Relaxed structures: Mo2SSe3

One point defect at a time was put into Mo2SSe3: Mo vacancy (next to 3 S and 3 Se); Li interstitial. The perfect cell has 24 atoms. Its lattice was held, and the atoms relaxed.

A neutral Li interstitial in Mo2SSe3 (P3m1), 24-atom cell, relaxed in PBE+D3(BJ) (VASP):
{"group": "P3m1", "cell": {"a": 6.49, "c": 12.57}, "sites": [["Li", "1b", "1/3", "2/3", 0.4792], ["Mo", "1a", 0, 0, 0.2475], ["Mo", "1c", "2/3", "1/3", 0.7488], ["Mo", "3d", 0.1659, 0.3318, 0.7485], ["Mo", "3d", 0.501, 0.002, 0.2484], ["S", "1c", "2/3", "1/3", 0.3704], ["S", "3d", 0.1643, 0.3287, 0.3684], ["Se", "1a", 0, 0, 0.6127], ["Se", "1a", 0, 0, 0.8834], ["Se", "1c", "2/3", "1/3", 0.1119], ["Se", "3d", 0.0001, 0.5001, 0.8831], ["Se", "3d", 0.167, 0.3341, 0.1119], ["Se", "3d", 0.5013, 0.0025, 0.6146]]}
